Relaxed structures from a DFT study of Ni on Si's site in Si2ON2 (Cmc21)

They can include metastable forms and reference structures, such as a clean host or a free molecule. Learned potentials proposed many of the starting structures, and made any amorphous part.

A periodic cell (N32NiO16Si31, charge -2, atomic moments summing to 1.8 μB), relaxed in r2SCAN:
80
Lattice="8.8846 -5.5009 0 -8.8846 -5.5009 0 0 -5.5009 -9.712" pbc="T T T"
Si -2.961 -12.885 -9.7
Si -1.563 -10.159 -9.693
Si -2.861 -7.384 -9.7
Si 7.259 -10.085 -9.607
O -4.515 -12.488 -9.514
O 4.467 -12.494 -9.544
O 0.023 -9.873 -9.464
O -0.241 -15.081 -9.046
N 1.938 -11.735 -8.986
N 2.574 -9.009 -8.99
N -6.198 -8.939 -8.967
N 6.144 -8.915 -8.953
N 1.788 -6.36 -8.968
N -1.978 -11.668 -8.945
N 6.921 -11.655 -8.923
N -2.481 -8.905 -8.939
Si 1.586 -11.883 -7.313
Si -1.563 -11.822 -7.282
Si -5.973 -9.118 -7.341
Si -2.854 -9.062 -7.261
Si 2.839 -9.093 -7.295
Si 5.946 -9.047 -7.257
Si -1.577 -6.285 -7.262
Si 1.538 -6.341 -7.335
O 0 -12.171 -7.053
O -4.398 -9.418 -6.947
O 4.398 -9.375 -6.919
O -0.031 -6.597 -6.921
N -6.89 -10.358 -6.553
N 1.935 -10.361 -6.563
N 2.51 -13.113 -6.549
N -2.499 -13.043 -6.514
N -1.901 -10.3 -6.52
N 6.877 -10.29 -6.506
N 2.446 -7.598 -6.541
N -2.491 -7.549 -6.509
Si 1.612 -10.218 -4.873
Si -6.013 -7.483 -4.891
Si 2.871 -7.452 -4.894
Si 1.597 -4.718 -4.899
Si -1.568 -4.647 -4.856
Si -1.534 -10.15 -4.845
Si -2.862 -7.409 -4.84
Si 6.025 -7.385 -4.838
O 0.019 -4.371 -4.652
O 0.041 -9.852 -4.614
O -4.442 -7.137 -4.601
O 4.444 -7.078 -4.638
N 1.919 -11.766 -4.182
N 2.569 -8.972 -4.163
N -1.956 -11.636 -4.069
N -6.361 -8.993 -4.123
N -2.435 -8.9 -4.074
N 6.444 -8.883 -4.082
N 1.938 -6.224 -4.12
N -1.97 -6.144 -4.079
Si 2.894 -9.121 -2.463
Si -7.272 -6.351 -2.477
Si -2.837 -9.07 -2.402
Si 1.59 -6.372 -2.443
Si -1.574 -6.313 -2.411
Si 7.356 -6.293 -2.394
Si 2.887 -3.616 -2.446
Si -2.828 -3.537 -2.414
O 0.025 -12.194 -2.239
O -4.411 -9.438 -2.217
O 4.495 -9.351 -2.207
O -0.002 -6.657 -2.202
N 2.005 -10.371 -1.873
N -6.385 -7.624 -1.708
N 2.515 -7.598 -1.706
N -2.516 -7.543 -1.653
N 1.961 -4.859 -1.692
N -1.921 -4.796 -1.657
N -1.89 -10.282 -1.621
N 6.438 -7.542 -1.649
Ni 1.384 -10.143 -0.078
Si 2.907 -7.482 -0.015
Si 1.605 -4.719 -0.011
Si 2.802 -1.928 -0.012

A periodic cell (N32NiO16Si31, atomic moments summing to 1.8 μB), relaxed in r2SCAN:
80
Lattice="8.8846 -5.5009 0 -8.8846 -5.5009 0 0 -5.5009 -9.712" pbc="T T T"
Si -2.907 -12.891 -9.705
Si -1.567 -10.161 -9.703
Si 7.266 -10.141 -9.659
Si -2.857 -7.407 -9.708
O -4.479 -12.545 -9.475
O 4.46 -12.541 -9.509
O 0.011 -9.847 -9.467
O -0.126 -15.165 -9.196
N 2.616 -14.411 -8.974
N 1.933 -11.705 -8.977
N 2.536 -8.978 -8.98
N 1.831 -6.317 -8.987
N -2.599 -14.415 -8.949
N -1.96 -11.668 -8.948
N 6.933 -11.669 -8.938
N -2.489 -8.915 -8.948
Si 1.572 -11.855 -7.301
Si -1.572 -11.82 -7.278
Si -5.996 -9.104 -7.301
Si -2.863 -9.071 -7.275
Si 2.857 -9.094 -7.294
Si 5.986 -9.055 -7.26
Si -1.593 -6.31 -7.265
Si 1.529 -6.349 -7.3
O -0.003 -12.162 -7.047
O -4.426 -9.427 -7.021
O 4.424 -9.39 -6.991
O -0.034 -6.646 -6.981
N -6.932 -10.344 -6.561
N 2.5 -13.093 -6.543
N -2.502 -13.05 -6.516
N -1.926 -10.305 -6.521
N 1.942 -10.343 -6.546
N 6.914 -10.3 -6.52
N -2.515 -7.558 -6.519
N 2.468 -7.588 -6.544
Si 1.585 -10.199 -4.869
Si -6.005 -7.454 -4.875
Si 2.866 -7.436 -4.877
Si -1.57 -4.655 -4.855
Si 1.577 -4.694 -4.887
Si -1.558 -10.158 -4.848
Si -2.866 -7.411 -4.844
Si 6.017 -7.4 -4.842
O 0.019 -9.858 -4.602
O -4.442 -7.111 -4.599
O 4.435 -7.096 -4.621
O 0.01 -4.347 -4.633
N -1.955 -11.655 -4.079
N 1.939 -11.721 -4.132
N -6.364 -8.97 -4.126
N 2.521 -8.957 -4.122
N -2.464 -8.911 -4.084
N 6.413 -8.905 -4.091
N -1.954 -6.159 -4.093
N 1.93 -6.204 -4.123
Si -7.29 -6.379 -2.455
Si 2.893 -3.622 -2.454
Si -2.848 -9.068 -2.415
Si 2.913 -9.078 -2.447
Si -1.576 -6.318 -2.422
Si 1.566 -6.349 -2.45
Si 7.332 -6.305 -2.411
Si -2.833 -3.555 -2.421
O 0.018 -12.15 -2.195
O -4.417 -9.439 -2.196
O 4.481 -9.375 -2.178
O -0.006 -6.667 -2.191
N 2.022 -10.371 -1.748
N -6.375 -7.617 -1.702
N 2.502 -7.58 -1.698
N 6.421 -7.552 -1.66
N -2.516 -7.548 -1.662
N -1.925 -4.805 -1.665
N 1.951 -4.845 -1.692
N -1.9 -10.291 -1.643
Si 2.895 -7.413 -0.028
Ni -7.41 -4.657 -0.017
Si 1.577 -4.695 -0.017
Si 2.856 -1.955 -0.026

A periodic cell (N32NiO16Si31, atomic moments summing to 3.4 μB), relaxed in r2SCAN:
80
Lattice="8.8846 -5.5009 0 -8.8846 -5.5009 0 0 -5.5009 -9.712" pbc="T T T"
Si -1.574 -10.175 -9.706
Ni -7.359 -10.129 -9.704
Si 7.25 -10.137 -9.697
O -4.463 -12.543 -9.494
O 4.479 -12.506 -9.526
O 0.003 -9.856 -9.46
O -0.147 -15.13 -9.368
N -2.631 -14.438 -8.959
N -1.951 -11.687 -8.956
N 1.944 -11.704 -8.964
N 6.957 -11.674 -8.958
N 2.525 -8.971 -8.966
N -2.502 -8.927 -8.955
N 2.66 -14.39 -8.928
N 1.919 -6.278 -8.94
Si 1.574 -11.858 -7.289
Si -1.565 -11.836 -7.286
Si -5.967 -9.089 -7.263
Si -2.846 -9.076 -7.274
Si 2.852 -9.092 -7.279
Si 5.976 -9.069 -7.272
Si -1.576 -6.309 -7.284
Si 1.559 -6.338 -7.277
O 0.002 -12.187 -7.047
O -4.403 -9.429 -6.97
O 4.415 -9.402 -6.973
O -0.012 -6.632 -7.004
N -2.508 -13.061 -6.527
N 2.513 -13.08 -6.525
N -6.917 -10.33 -6.537
N -1.904 -10.314 -6.533
N 1.926 -10.338 -6.54
N 6.918 -10.307 -6.531
N -2.495 -7.558 -6.53
N 2.474 -7.586 -6.525
Si -1.56 -10.169 -4.855
Si 1.576 -10.191 -4.864
Si -6.005 -7.442 -4.86
Si -2.864 -7.418 -4.856
Si 2.869 -7.427 -4.865
Si 6.013 -7.415 -4.854
Si -1.574 -4.666 -4.863
Si 1.576 -4.683 -4.868
O 0.012 -9.855 -4.585
O -4.438 -7.107 -4.597
O 4.439 -7.095 -4.612
O 0.004 -4.349 -4.633
N -1.951 -11.674 -4.099
N 1.936 -11.713 -4.127
N -6.383 -8.95 -4.106
N -2.484 -8.926 -4.102
N 2.512 -8.945 -4.122
N 6.396 -8.925 -4.1
N -1.946 -6.173 -4.101
N 1.939 -6.193 -4.106
Si 2.9 -9.064 -2.457
Si -7.319 -6.376 -2.459
Si -2.871 -9.074 -2.433
Si -1.574 -6.331 -2.428
Si 1.568 -6.342 -2.435
Si 7.305 -6.319 -2.426
Si -2.849 -3.577 -2.428
Si 2.87 -3.599 -2.437
O -0.005 -12.144 -2.193
O -4.442 -9.41 -2.194
O 4.459 -9.405 -2.18
O -0.002 -6.666 -2.188
N 1.988 -10.353 -1.76
N -1.961 -10.318 -1.67
N -6.393 -7.59 -1.681
N -2.506 -7.566 -1.672
N 2.502 -7.58 -1.681
N 6.409 -7.575 -1.673
N -1.936 -4.821 -1.669
N 1.943 -4.835 -1.678
Si -2.897 -7.411 -0.001
Si 2.919 -7.405 -0.011
Si 1.571 -4.694 -0.004
Si 2.872 -1.95 -0.007
Si -2.847 -1.909 -0.004

A periodic cell (N32NiO16Si31, charge +2), relaxed in r2SCAN:
80
Lattice="8.8846 -5.5009 0 -8.8846 -5.5009 0 0 -5.5009 -9.712" pbc="T T T"
Ni -7.387 -10.149 -9.711
O -4.444 -12.588 -9.483
O 4.446 -12.612 -9.468
O -0.002 -9.851 -9.461
O -0.124 -15.166 -9.402
N -2.545 -14.427 -8.957
N 2.606 -14.448 -8.957
N -6.96 -11.742 -8.977
N -1.942 -11.688 -8.958
N 1.939 -11.696 -8.962
N 6.925 -11.685 -8.968
N -2.494 -8.941 -8.96
N 2.474 -8.926 -8.96
Si -1.568 -11.835 -7.283
Si 1.565 -11.848 -7.283
Si -2.847 -9.089 -7.285
Si 2.852 -9.093 -7.275
Si 5.997 -9.072 -7.262
Si -1.6 -6.328 -7.289
Si 1.543 -6.344 -7.258
Si -5.982 -9.115 -7.244
O 4.424 -9.412 -7.064
O -0.022 -6.659 -7.076
O 0 -12.187 -7.044
O -4.42 -9.449 -7.04
N -2.511 -13.064 -6.532
N 2.507 -13.087 -6.536
N -6.942 -10.338 -6.537
N -1.919 -10.32 -6.531
N 1.934 -10.337 -6.527
N 6.928 -10.318 -6.538
N -2.514 -7.57 -6.538
N 2.474 -7.584 -6.527
Si -1.575 -10.175 -4.855
Si 1.558 -10.181 -4.856
Si -5.989 -7.44 -4.859
Si -2.864 -7.418 -4.861
Si 2.865 -7.423 -4.854
Si 6.007 -7.425 -4.858
Si -1.573 -4.67 -4.864
Si 1.561 -4.681 -4.857
O -0.002 -9.869 -4.577
O -4.436 -7.088 -4.599
O 4.432 -7.112 -4.608
O -0.001 -4.337 -4.628
N -1.961 -11.683 -4.104
N 1.942 -11.702 -4.095
N 2.5 -8.95 -4.105
N -6.378 -8.95 -4.115
N -2.499 -8.93 -4.112
N 6.387 -8.934 -4.106
N -1.935 -6.181 -4.112
N 1.93 -6.193 -4.107
Si -2.875 -9.069 -2.447
Si 2.915 -9.073 -2.445
Si -7.345 -6.405 -2.437
Si -1.568 -6.332 -2.441
Si 1.555 -6.348 -2.44
Si 7.285 -6.333 -2.439
Si -2.85 -3.59 -2.435
Si 2.879 -3.624 -2.448
O -0.024 -12.143 -2.168
O -4.439 -9.414 -2.177
O 4.46 -9.419 -2.169
O -0.004 -6.678 -2.177
N 2.008 -10.383 -1.716
N -1.964 -10.322 -1.682
N -6.404 -7.615 -1.69
N -2.502 -7.567 -1.684
N 2.484 -7.595 -1.681
N 6.381 -7.577 -1.678
N -1.931 -4.825 -1.678
N 1.949 -4.847 -1.677
Si -2.864 -7.399 -0.02
Si 2.882 -7.399 -0.029
Si -1.571 -4.68 -0.006
Si 1.55 -4.689 -0.015
Si 7.218 -4.68 -0.013
Si 2.902 -1.957 -0.045
Si -2.864 -1.944 -0.008

A periodic cell (N32NiO16Si31, charge +2, atomic moments summing to 1.8 μB), relaxed in r2SCAN:
80
Lattice="8.8846 -5.5009 0 -8.8846 -5.5009 0 0 -5.5009 -9.712" pbc="T T T"
Si -1.567 -10.17 -9.71
Si 7.248 -10.142 -9.691
O -4.459 -12.559 -9.472
O 4.451 -12.613 -9.481
O 0.006 -9.858 -9.472
O -0.129 -15.113 -9.272
N -2.586 -14.417 -8.957
N -6.978 -11.756 -8.982
N -1.955 -11.673 -8.951
N 1.957 -11.688 -8.96
N 6.93 -11.667 -8.958
N -2.474 -8.921 -8.951
N 2.48 -8.928 -8.961
N 2.574 -14.429 -8.949
Si -1.57 -11.828 -7.282
Si 1.571 -11.843 -7.285
Si -5.994 -9.095 -7.263
Si -2.853 -9.072 -7.281
Si 2.853 -9.086 -7.276
Si 5.99 -9.065 -7.268
Si -1.592 -6.312 -7.283
Si 1.553 -6.34 -7.26
O -0.017 -6.643 -7.062
O 0 -12.157 -7.049
O -4.424 -9.416 -7.046
O 4.422 -9.395 -7.032
N -2.498 -13.06 -6.521
N 2.497 -13.083 -6.532
N -6.925 -10.335 -6.54
N -1.937 -10.315 -6.524
N 1.941 -10.333 -6.532
N 6.92 -10.307 -6.527
N -2.497 -7.561 -6.528
N 2.479 -7.58 -6.525
Si -1.566 -10.165 -4.851
Si 1.571 -10.19 -4.86
Si -5.997 -7.44 -4.864
Si -2.863 -7.412 -4.854
Si 2.869 -7.428 -4.853
Si -1.568 -4.662 -4.859
Si 1.575 -4.684 -4.862
Si 6.017 -7.411 -4.846
O 0.007 -9.867 -4.596
O -4.436 -7.107 -4.606
O 4.44 -7.117 -4.609
O 0.009 -4.351 -4.633
N -1.957 -11.667 -4.088
N 1.943 -11.709 -4.12
N -6.369 -8.956 -4.117
N 2.499 -8.95 -4.105
N -2.475 -8.917 -4.097
N 6.41 -8.918 -4.096
N -1.947 -6.168 -4.101
N 1.944 -6.192 -4.104
Si -7.306 -6.394 -2.455
Si 2.896 -3.624 -2.452
Si -2.855 -9.069 -2.428
Si 2.913 -9.075 -2.442
Si -1.574 -6.323 -2.43
Si 1.562 -6.346 -2.437
Si 7.322 -6.313 -2.421
Si -2.841 -3.566 -2.426
O 0.01 -12.146 -2.183
O -4.42 -9.428 -2.186
O 4.472 -9.379 -2.172
O -0.006 -6.654 -2.186
N 2.025 -10.384 -1.726
N -1.917 -10.299 -1.662
N -6.381 -7.615 -1.698
N -2.506 -7.555 -1.671
N 2.48 -7.593 -1.679
N 6.412 -7.559 -1.669
N -1.939 -4.814 -1.669
N 1.962 -4.844 -1.679
Si -2.884 -7.392 -0.004
Si 2.882 -7.412 -0.023
Ni -7.423 -4.655 -0.009
Si 1.565 -4.687 -0.017
Si 2.895 -1.955 -0.046
Si -2.855 -1.92 -0.004

A periodic cell (N32NiO16Si31, charge -4), relaxed in r2SCAN:
80
Lattice="8.8846 -5.5009 0 -8.8846 -5.5009 0 0 -5.5009 -9.712" pbc="T T T"
Si -2.886 -12.951 -9.701
Si 2.895 -12.945 -9.673
Si -1.591 -10.167 -9.703
Si 1.596 -10.177 -9.68
Si 7.422 -10.14 -9.661
Si -2.882 -7.381 -9.703
Si 2.843 -7.385 -9.708
O -4.432 -12.594 -9.479
O 4.47 -12.435 -9.487
O -0.01 -9.854 -9.472
O -0.037 -15.195 -9.262
N -2.595 -14.467 -8.959
N 2.687 -14.41 -8.96
N -1.942 -11.693 -8.955
N 1.944 -11.677 -8.915
N 6.98 -11.7 -8.939
N 2.538 -8.97 -8.931
N -2.53 -8.927 -8.946
N 1.945 -6.269 -8.915
Si -1.55 -11.826 -7.285
Si -6.017 -9.073 -7.34
Si -2.892 -9.076 -7.263
Si 5.997 -9.078 -7.285
Si -1.538 -6.318 -7.277
Si 1.583 -6.286 -7.327
Si 1.613 -11.806 -7.229
Si 2.844 -9.064 -7.235
O 0.014 -12.105 -7.016
O 4.438 -9.347 -6.968
O -4.434 -9.388 -6.915
O 0.008 -6.615 -6.929
N -2.45 -13.079 -6.522
N 2.486 -13.083 -6.491
N -6.92 -10.305 -6.514
N -1.958 -10.327 -6.528
N 6.899 -10.327 -6.507
N -2.469 -7.572 -6.512
N 2.484 -7.542 -6.512
N 1.998 -10.328 -6.44
Si -1.517 -10.17 -4.862
Si 2.911 -7.4 -4.867
Si 6.038 -7.396 -4.854
Si 1.587 -4.683 -4.864
Si -6.035 -7.447 -4.823
Si -2.86 -7.442 -4.842
Si -1.589 -4.666 -4.846
Si 1.645 -10.165 -4.663
O 0.037 -9.8 -4.747
O 4.487 -6.967 -4.668
O -4.431 -7.157 -4.604
O -0.008 -4.365 -4.614
N -1.903 -11.674 -4.096
N -6.375 -8.973 -4.085
N -2.443 -8.939 -4.084
N 2.682 -8.893 -4.142
N 6.369 -8.92 -4.088
N -1.968 -6.174 -4.081
N 1.953 -6.181 -4.088
N 1.969 -11.741 -4.045
N 1.282 -9.973 -2.357
Si -2.826 -9.123 -2.406
Si 7.358 -6.365 -2.405
Si -1.577 -6.328 -2.41
Si 1.604 -6.32 -2.409
Si -2.95 -3.579 -2.41
Si 2.881 -3.577 -2.409
Si 2.726 -9.097 -2.349
Si -7.353 -6.204 -2.271
O -4.41 -9.446 -2.22
O 4.384 -9.422 -2.177
O 0.003 -6.596 -2.194
O -0.017 -1.374 -2.233
N -6.358 -7.606 -1.67
N -2.472 -7.594 -1.662
N 6.354 -7.576 -1.669
N 2.556 -7.491 -1.661
N -1.984 -4.82 -1.661
N 1.944 -4.81 -1.651
N -1.91 -10.357 -1.647
Ni -7.061 -4.882 -0.552

A periodic cell (N32NiO16Si31, charge -3, atomic moments summing to 1 μB), relaxed in r2SCAN:
80
Lattice="8.8846 -5.5009 0 -8.8846 -5.5009 0 0 -5.5009 -9.712" pbc="T T T"
Si 2.923 -12.969 -9.711
Si -2.927 -12.948 -9.71
Si -1.587 -10.174 -9.705
Si -2.844 -7.373 -9.707
Si 7.553 -10.136 -9.601
O -4.485 -12.556 -9.498
O 4.488 -12.454 -9.545
O 0 -9.877 -9.483
N -2.623 -14.471 -9.007
N 2.686 -14.423 -8.981
N -1.968 -11.693 -8.961
N 1.95 -11.705 -8.98
N 2.542 -8.979 -8.991
N -2.511 -8.924 -8.956
N 1.796 -6.31 -8.978
N 7.004 -11.697 -8.938
O -0.223 -15.092 -8.538
Si -5.986 -9.096 -7.364
Si 1.599 -11.853 -7.309
Si -1.56 -11.838 -7.298
Si -2.866 -9.072 -7.274
Si 2.857 -9.066 -7.308
Si 6.002 -9.085 -7.32
Si -1.543 -6.302 -7.271
Si 1.548 -6.306 -7.348
O 0.012 -12.118 -7.049
O 4.428 -9.352 -7.008
O -4.41 -9.396 -6.939
O -0.003 -6.608 -6.881
N 1.968 -10.336 -6.553
N -2.464 -13.083 -6.534
N 2.498 -13.094 -6.542
N -6.874 -10.339 -6.541
N -1.932 -10.325 -6.535
N 6.84 -10.342 -6.492
N -2.464 -7.574 -6.517
N 2.467 -7.574 -6.546
Si -1.55 -10.177 -4.861
Si 1.615 -10.195 -4.866
Si -6.014 -7.459 -4.886
Si -2.852 -7.434 -4.851
Si 2.868 -7.433 -4.893
Si 6.027 -7.419 -4.865
Si -1.582 -4.673 -4.862
Si 1.594 -4.693 -4.901
O 0.027 -9.867 -4.656
O 4.451 -7.088 -4.66
O 0.005 -4.37 -4.658
O -4.431 -7.14 -4.623
N 1.957 -11.724 -4.158
N -1.96 -11.668 -4.097
N -6.381 -8.96 -4.112
N -2.45 -8.931 -4.084
N 2.536 -8.936 -4.142
N 6.41 -8.918 -4.089
N -1.955 -6.175 -4.084
N 1.953 -6.193 -4.114
Si -7.312 -6.313 -2.453
Si -2.823 -9.106 -2.396
Si 2.829 -9.108 -2.424
Si -1.575 -6.327 -2.416
Si 1.602 -6.338 -2.437
Si 7.352 -6.318 -2.416
Si -2.876 -3.558 -2.418
Si 2.884 -3.573 -2.436
O 0.009 -12.29 -2.325
O -4.417 -9.416 -2.216
O 4.443 -9.386 -2.209
O 0.007 -6.628 -2.197
N 1.848 -10.304 -1.849
N -6.374 -7.573 -1.703
N -2.495 -7.567 -1.669
N 2.53 -7.556 -1.698
N 6.414 -7.562 -1.668
N -1.956 -4.815 -1.667
N 1.954 -4.82 -1.69
N -1.87 -10.314 -1.642
Ni 1.053 -10.117 -0.088
Si 1.594 -4.696 -0.009
Si 2.799 -1.891 -0.003

A periodic cell (N32NiO16Si31, charge -1, atomic moments summing to 2.7 μB), relaxed in r2SCAN:
80
Lattice="8.8846 -5.5009 0 -8.8846 -5.5009 0 0 -5.5009 -9.712" pbc="T T T"
Si -1.573 -10.171 -9.706
Ni -7.385 -10.121 -9.708
Si 7.258 -10.12 -9.686
O -4.486 -12.532 -9.503
O 4.482 -12.487 -9.52
O 0.006 -9.865 -9.461
O -0.165 -15.083 -9.334
N -1.965 -11.682 -8.955
N 1.943 -11.712 -8.966
N 6.967 -11.668 -8.951
N 2.54 -8.982 -8.969
N -2.497 -8.919 -8.951
N 6.223 -8.934 -8.962
N -6.186 -8.907 -8.939
N 1.859 -6.306 -8.944
Si 1.579 -11.865 -7.294
Si -1.565 -11.833 -7.289
Si -5.958 -9.098 -7.286
Si -2.845 -9.07 -7.269
Si 2.849 -9.094 -7.281
Si 5.967 -9.066 -7.273
Si -1.566 -6.301 -7.277
Si 1.562 -6.34 -7.294
O 0 -12.186 -7.052
O 4.413 -9.4 -6.956
O -0.012 -6.614 -6.955
O -4.392 -9.418 -6.94
N -2.507 -13.058 -6.529
N 2.51 -13.092 -6.529
N -6.9 -10.339 -6.538
N -1.898 -10.31 -6.534
N 1.929 -10.347 -6.541
N 6.912 -10.299 -6.527
N -2.489 -7.552 -6.526
N 2.47 -7.593 -6.525
Si -1.549 -10.166 -4.854
Si 1.591 -10.198 -4.857
Si -6.013 -7.453 -4.863
Si -2.864 -7.415 -4.854
Si 2.871 -7.441 -4.868
Si 6.017 -7.408 -4.853
Si -1.571 -4.661 -4.862
Si 1.586 -4.697 -4.876
O 0.021 -9.851 -4.599
O -4.44 -7.118 -4.604
O 4.443 -7.088 -4.622
O 0.01 -4.361 -4.64
N -1.95 -11.666 -4.097
N 1.931 -11.728 -4.137
N -6.38 -8.963 -4.108
N 2.534 -8.954 -4.13
N -2.47 -8.92 -4.099
N 6.409 -8.913 -4.096
N -1.955 -6.165 -4.095
N 1.943 -6.204 -4.106
Si -2.865 -9.077 -2.43
Si 2.875 -9.102 -2.441
Si 1.581 -6.354 -2.431
Si -7.308 -6.345 -2.448
Si -1.574 -6.327 -2.423
Si 7.323 -6.318 -2.422
Si -2.856 -3.567 -2.424
Si 2.867 -3.599 -2.434
O -0.001 -12.187 -2.217
O -4.438 -9.415 -2.207
O 4.463 -9.388 -2.192
O -0.002 -6.661 -2.195
N 1.948 -10.343 -1.802
N -1.949 -10.316 -1.664
N -6.402 -7.603 -1.687
N -2.51 -7.563 -1.67
N 2.512 -7.583 -1.682
N 6.412 -7.566 -1.669
N -1.936 -4.814 -1.669
N 1.949 -4.843 -1.677
Si -2.925 -7.405 -0.002
Si 2.92 -7.427 -0.007
Si 1.584 -4.701 -0.001
Si -2.848 -1.896 0
Si 2.831 -1.934 -0.007

A periodic cell (N32NiO16Si31, charge +1, atomic moments summing to 1 μB), relaxed in r2SCAN:
80
Lattice="8.8846 -5.5009 0 -8.8846 -5.5009 0 0 -5.5009 -9.712" pbc="T T T"
Si 7.244 -10.15 -9.7
O -4.462 -12.57 -9.482
O 4.446 -12.601 -9.476
O 0 -9.854 -9.471
O -0.132 -15.106 -9.296
N -2.589 -14.425 -8.962
N 2.595 -14.443 -8.954
N -6.979 -11.763 -8.982
N -1.954 -11.681 -8.956
N 1.941 -11.701 -8.966
N 6.934 -11.674 -8.965
N -2.49 -8.93 -8.958
N 2.481 -8.941 -8.965
Si 1.564 -11.857 -7.289
Si -1.575 -11.835 -7.283
Si -5.993 -9.106 -7.267
Si -2.854 -9.081 -7.285
Si 2.849 -9.097 -7.28
Si 5.987 -9.071 -7.27
Si -1.595 -6.32 -7.287
Si 1.55 -6.346 -7.266
O -0.02 -6.657 -7.064
O -0.006 -12.182 -7.049
O -4.425 -9.433 -7.035
O 4.419 -9.414 -7.038
N -2.515 -13.065 -6.528
N 2.503 -13.091 -6.537
N -6.933 -10.343 -6.541
N -1.926 -10.318 -6.531
N 1.929 -10.342 -6.538
N 6.923 -10.312 -6.533
N -2.507 -7.565 -6.533
N 2.477 -7.589 -6.529
Si -1.572 -10.173 -4.856
Si 1.563 -10.2 -4.863
Si -5.999 -7.448 -4.868
Si -2.866 -7.418 -4.857
Si 2.864 -7.435 -4.857
Si 6.011 -7.418 -4.852
Si -1.572 -4.667 -4.862
Si 1.57 -4.691 -4.863
O 0.002 -9.865 -4.592
O -4.44 -7.099 -4.606
O 4.433 -7.112 -4.609
O 0.005 -4.343 -4.631
N -1.957 -11.676 -4.095
N 1.927 -11.723 -4.127
N -6.364 -8.966 -4.122
N 2.501 -8.961 -4.111
N -2.49 -8.927 -4.105
N 6.394 -8.927 -4.103
N -1.94 -6.177 -4.107
N 1.929 -6.204 -4.108
Si -7.32 -6.405 -2.462
Si 2.889 -3.631 -2.454
Si -2.861 -9.073 -2.436
Si 2.909 -9.089 -2.446
Si 1.558 -6.356 -2.438
Si -1.575 -6.33 -2.434
Si 7.308 -6.323 -2.427
Si -2.848 -3.577 -2.431
O -0.004 -12.165 -2.185
O -4.427 -9.431 -2.181
O 4.465 -9.411 -2.173
O -0.008 -6.674 -2.18
N 1.998 -10.39 -1.738
N -1.925 -10.307 -1.67
N -6.39 -7.622 -1.699
N -2.513 -7.561 -1.677
N 2.486 -7.602 -1.684
N 6.39 -7.566 -1.675
N 1.954 -4.851 -1.682
N -1.932 -4.819 -1.676
Si -2.884 -7.399 -0.01
Si 2.878 -7.422 -0.023
Ni -7.422 -4.658 -0.008
Si -1.574 -4.675 -0.003
Si 1.557 -4.698 -0.017
Si 2.886 -1.961 -0.045
Si -2.862 -1.927 -0.006

A periodic cell (N32NiO16Si31, charge +1, atomic moments summing to 2.5 μB), relaxed in r2SCAN:
80
Lattice="8.8846 -5.5009 0 -8.8846 -5.5009 0 0 -5.5009 -9.712" pbc="T T T"
Si -1.57 -10.175 -9.709
Si 7.26 -10.159 -9.671
O -4.467 -12.574 -9.472
O 4.473 -12.57 -9.507
O 0.004 -9.856 -9.465
O -0.127 -15.188 -9.202
N 2.558 -14.369 -8.95
N 1.942 -11.702 -8.969
N 2.52 -8.976 -8.977
N -2.489 -8.93 -8.954
N 1.889 -6.295 -8.967
N -2.575 -14.419 -8.949
N -1.957 -11.677 -8.949
N 6.931 -11.679 -8.944
Si -1.575 -11.824 -7.278
Si 1.566 -11.84 -7.288
Si -6.004 -9.091 -7.258
Si -2.858 -9.077 -7.282
Si 2.859 -9.093 -7.292
Si 5.994 -9.062 -7.256
Si -1.599 -6.32 -7.269
Si 1.527 -6.347 -7.282
O -0.003 -12.162 -7.051
O -4.435 -9.435 -7.068
O 4.426 -9.396 -7.017
O -0.033 -6.658 -7.007
N -6.949 -10.332 -6.554
N -2.503 -13.056 -6.518
N 2.498 -13.077 -6.536
N -1.933 -10.311 -6.521
N 1.939 -10.331 -6.539
N 6.918 -10.31 -6.522
N -2.522 -7.565 -6.524
N 2.476 -7.581 -6.545
Si 1.573 -10.186 -4.867
Si -6 -7.441 -4.867
Si 2.871 -7.422 -4.875
Si -1.573 -4.662 -4.855
Si 1.566 -4.68 -4.873
Si -1.566 -10.161 -4.848
Si -2.867 -7.415 -4.846
Si 6.018 -7.408 -4.844
O 0.011 -9.854 -4.595
O -4.441 -7.099 -4.598
O 4.438 -7.099 -4.614
O 0.003 -4.337 -4.626
N -1.951 -11.663 -4.085
N 1.942 -11.706 -4.126
N -6.367 -8.957 -4.123
N -2.48 -8.919 -4.089
N 2.512 -8.944 -4.121
N 6.403 -8.917 -4.096
N -1.945 -6.171 -4.099
N 1.931 -6.194 -4.125
Si 2.931 -9.054 -2.463
Si -7.301 -6.385 -2.462
Si 1.559 -6.338 -2.456
Si 2.892 -3.62 -2.454
Si -2.855 -9.071 -2.42
Si -1.572 -6.327 -2.429
Si 7.321 -6.306 -2.418
Si -2.827 -3.568 -2.426
O 0.016 -12.114 -2.175
O -4.425 -9.431 -2.182
O 4.479 -9.385 -2.169
O -0.003 -6.673 -2.185
N 2.05 -10.367 -1.724
N -6.377 -7.604 -1.699
N -2.511 -7.556 -1.668
N 2.504 -7.572 -1.703
N 6.425 -7.563 -1.668
N -1.927 -4.817 -1.67
N 1.946 -4.838 -1.69
N -1.913 -10.297 -1.648
Si -2.89 -7.395 -0.002
Si 2.91 -7.375 -0.045
Ni -7.394 -4.663 -0.006
Si 1.563 -4.69 -0.021
Si 2.873 -1.969 -0.027
Si -2.84 -1.925 -0.003
